Trigonal CdBe4S2Se3 from first principles

CdBe4S2Se3 was built from CdZn4S2Se3 (R3m; itself made from CdZn4Se5 by substitution) by replacing Zn by Be.

Our DFT code relaxed the cell in r2SCAN, with our DFT code's soft PAW datasets, plane waves to 500 eV, Gaussian smearing of 0.02 eV. That geometry also served for the hybrid HSE06 (VASP). A copy was also relaxed with PBEsol (our DFT code) and LDA (VASP).

Computing times, on virtual CPUs of a shared AMD EPYC server
Method | k-points | One run
r2SCAN (our DFT code) | 7×7×7 | 75 s on 1 CPU
PBEsol (our DFT code) | 7×7×7 | 50 s on 1 CPU
LDA (VASP) | 7×7×7 | not given
HSE06 (VASP) | 4×4×4 | not given
One run is the wall time to compute the 10-atom cell from scratch, at fixed geometry with those k-points, plus any analysis of its bands, orbitals and charges, which differs between methods.

The formation energy's elemental references include the S8 molecule.

Property | r2SCAN | HSE06 | PBEsol | LDA
Band gap (eV) | 2.67 | 3.15 | 2.04 | 1.93
Formation energy (eV/atom) | −0.923 | n/a | −0.784 | −0.818
Volume per atom (Å³) | 18.09 | n/a | 17.70 | 17.32
Mean static permittivity | 8.1 | n/a | 8.4 | n/a
Bulk modulus (GPa) | n/a | n/a | 76 | n/a
Harmonic-mean electron mass (m_e) | 0.391 | n/a | 0.377 | n/a
Harmonic-mean hole mass (m_e) | 0.67 | n/a | 0.62 | n/a
Long-wavelength refractive index | 2.35 | n/a | 2.47 | n/a

In r2SCAN the gap is indirect; the valence edge is mainly S p and Se p; the conduction edge is mainly Be p.

At 0 K, r2SCAN finds no imaginary vibration at the zone centre.

Trigonal, R3m (No. 160, hexagonal axes), with a = 3.691 Å, c = 46.000 Å
S 3a (0, 0, 0.1502), 3a (0, 0, 0.3599)
Be 3a (0, 0, 0.5936), 3a (0, 0, 0.1956), 3a (0, 0, 0.8028), 3a (0, 0, 0.4050)
Se 3a (0, 0, 0.9430), 3a (0, 0, 0.5454), 3a (0, 0, 0.7546)
Cd 3a (0, 0, 0.9997)

Cd has 3 S at 2.46 and 1 Se at 2.61 Å.